Computed properties of Te2SO9 (P4/mmm)

This crystal was modelled from W2MoO9 (P4/mmm; itself made from WO3 by substitution) by replacing W by Te, then replacing Mo by Re, then replacing Re by S.

Method
Structure relaxed by PBE in the program Quantum ESPRESSO. Relaxed separately: the machine-learned potential PET-OMat-S.

Computing times, on virtual CPUs of a shared server
Method | k-points | One run
PBE (Quantum ESPRESSO) | 9×9×3 | 3.3 min on 8 CPUs
PET-OMat-S | n/a | under 1 s on 1 CPU
One run is the wall time to compute the 12-atom cell from scratch, at fixed geometry with those k-points, plus any analysis of its bands, orbitals and charges, which differs between methods.

A machine-learned potential finds that this structure, once disturbed, distorts and gains at least 420 meV per atom. The density of states is a broadened average over interpolated bands, and can be 20% or more from the value at the Fermi level itself. The formation energy's elemental references include the S8 molecule.

Properties
Property | PBE | PET-OMat-S
Formation energy (eV/atom) | −0.220 | n/a
Volume per atom (Å³) | 14.50 | 14.22
Bulk modulus (GPa) | n/a | 53
Density of states within 0.4 eV of E_F (states/eV per atom) | 0.38 | n/a

It has no band gap in PBE, and the states at the Fermi level are mainly O p. In VASP, PBE gives a formation energy of −0.328 eV/atom.

Stability
At 0 K, PET-OMat-S finds it unstable, with imaginary vibration at the zone centre (down to 721i cm⁻¹).

Structure
The crystal is tetragonal (P4/mmm). Its primitive cell in fractional coordinates:
a, b, c = 3.829, 3.829, 11.866 Å; α, β, γ = 90°, 90°, 90°
O 0 0 0.8744
O 0 0.5 0.6855
O 0.5 0 0.6855
O 0 0 0.1256
O 0 0.5 0
O 0.5 0 0
O 0 0 0.5
O 0 0.5 0.3145
O 0.5 0 0.3145
S 0 0 0
Te 0 0 0.6629
Te 0 0 0.3371